Y2ScAlN4 (Cm)

Y2ScAlN4 was derived from In2GaAlN4 (Cm; itself made from AlN by substitution) by replacing Ga by Sc, then replacing In by Y.

How was it computed?
Our DFT code relaxed the cell in PBE, with our DFT code's soft PAW datasets, plane waves to 420 eV, Gaussian smearing of 0.02 eV. That geometry also served for the hybrid HSE06 (VASP). A copy was also relaxed with the machine-learned potential PET-OMat-S.

Computing times, on virtual CPUs of a shared Intel Xeon (Granite Rapids) server
Method | k-points | One run
PBE (our DFT code) | 7×5×7 | 94 s on 1 CPU
r2SCAN (our DFT code) | 7×5×7 | 72 s on 1 CPU
HSE06 (VASP) | 4×3×4 | not given
PET-OMat-S | n/a | under 1 s on 1 CPU
One run is the wall time to compute the 8-atom cell from scratch, at fixed geometry with those k-points, plus any analysis of its bands, orbitals and charges, which differs between methods.

The cell's proportions changed by 33% as it relaxed. A machine-learned potential finds that this structure, once disturbed, distorts and gains at least 7 meV per atom.

Where are the atoms?
The crystal is monoclinic (Cm). Its primitive cell in fractional coordinates:
a, b, c = 3.634, 6.969, 6.268 Å; α, β, γ = 124.86°, 106.85°, 90°
N 0.0257 0.7648 0.0514
N 0.2763 0.6157 0.5526
N 0.537 0.1641 0.0741
N 0.8265 0.1568 0.653
Al 0.4899 0.8521 0.9798
Sc 0.0348 0.3182 0.0695
Y 0.2591 0.9315 0.5182
Y 0.7907 0.4368 0.5814

What is known of its stability?
At 0 K, PBE finds no imaginary vibration at the zone centre, though PET-OMat-S finds it unstable, with imaginary vibration in a supercell of 64 atoms (down to 48i cm⁻¹).

What does the calculation predict?
Property | Method and value
Band gap (eV) | PBE gives 1.88, HSE06 gives 2.86
Formation energy (eV/atom) | PBE gives −1.401, PET-OMat-S gives −1.490
Volume per atom (Å³) | PBE gives 15.23, PET-OMat-S gives 15.23
Mean static permittivity | PBE gives 15.4
Bulk modulus (GPa) | PBE gives 111, PET-OMat-S gives 111
Harmonic-mean electron mass (m_e) | PBE gives 0.384

In PBE the gap is direct; the valence edge is mainly N p.